Relaxed structures: MoPd6In

In MoPd6In, one In atom in 4 was replaced by Sn or Pb. All runs used one cell of 32 atoms, in which the atoms and the lattice relaxed.

MoPd6In (P4/mmm), spin-polarized, relaxed in r2SCAN:
{"group": "P4/mmm", "cell": {"a": 3.945, "c": 7.933}, "sites": [["In", "1b", 0, 0, 0.5], ["Mo", "1a", 0, 0, 0], ["Pd", "1c", 0.5, 0.5, 0], ["Pd", "1d", 0.5, 0.5, 0.5], ["Pd", "4i", 0, 0.5, 0.2385]]}

MoPd6In (P4/mmm), spin-polarized, relaxed in PBEsol:
{"group": "P4/mmm", "cell": {"a": 3.909, "c": 7.897}, "sites": [["In", "1b", 0, 0, 0.5], ["Mo", "1a", 0, 0, 0], ["Pd", "1c", 0.5, 0.5, 0], ["Pd", "1d", 0.5, 0.5, 0.5], ["Pd", "4i", 0, 0.5, 0.2377]]}

Sn substituting for In in MoPd6In (P4/mmm), 1 in 4, spin-polarized, relaxed in r2SCAN:
{"group": "I4/mmm", "cell": {"a": 7.892, "c": 15.872}, "sites": [["In", "2b", 0, 0, 0.5], ["In", "4c", 0, 0.5, 0], ["Mo", "4d", 0, 0.5, 0.25], ["Mo", "4e", 0, 0, 0.2508], ["Pd", "8f", 0.25, 0.25, 0.25], ["Pd", "8h", 0.2488, 0.2488, 0], ["Pd", "16n", 0, 0.2494, 0.1307], ["Pd", "16n", 0, 0.25, 0.3697], ["Sn", "2a", 0, 0, 0]]}

Sn substituting for In in MoPd6In (P4/mmm), 1 in 4, spin-polarized, relaxed in PBEsol:
{"group": "I4/mmm", "cell": {"a": 7.818, "c": 15.808}, "sites": [["In", "2b", 0, 0, 0.5], ["In", "4c", 0, 0.5, 0], ["Mo", "4d", 0, 0.5, 0.25], ["Mo", "4e", 0, 0, 0.2509], ["Pd", "8f", 0.25, 0.25, 0.25], ["Pd", "8h", 0.2488, 0.2488, 0], ["Pd", "16n", 0, 0.2496, 0.1312], ["Pd", "16n", 0, 0.25, 0.3691], ["Sn", "2a", 0, 0, 0]]}

Pb substituting for In in MoPd6In (P4/mmm), 1 in 4, spin-polarized, relaxed in r2SCAN:
{"group": "I4/mmm", "cell": {"a": 7.908, "c": 15.916}, "sites": [["In", "2b", 0, 0, 0.5], ["In", "4c", 0, 0.5, 0], ["Mo", "4d", 0, 0.5, 0.25], ["Mo", "4e", 0, 0, 0.2505], ["Pb", "2a", 0, 0, 0], ["Pd", "8f", 0.25, 0.25, 0.25], ["Pd", "8h", 0.2472, 0.2472, 0.5], ["Pd", "16n", 0, 0.2497, 0.3691], ["Pd", "16n", 0, 0.2518, 0.1316]]}

Pb substituting for In in MoPd6In (P4/mmm), 1 in 4, spin-polarized, relaxed in PBEsol:
{"group": "I4/mmm", "cell": {"a": 7.833, "c": 15.846}, "sites": [["In", "2b", 0, 0, 0.5], ["In", "4c", 0, 0.5, 0], ["Mo", "4d", 0, 0.5, 0.25], ["Mo", "4e", 0, 0, 0.2506], ["Pb", "2a", 0, 0, 0], ["Pd", "8f", 0.25, 0.25, 0.25], ["Pd", "8h", 0.2475, 0.2475, 0.5], ["Pd", "16n", 0, 0.2496, 0.3686], ["Pd", "16n", 0, 0.2516, 0.132]]}
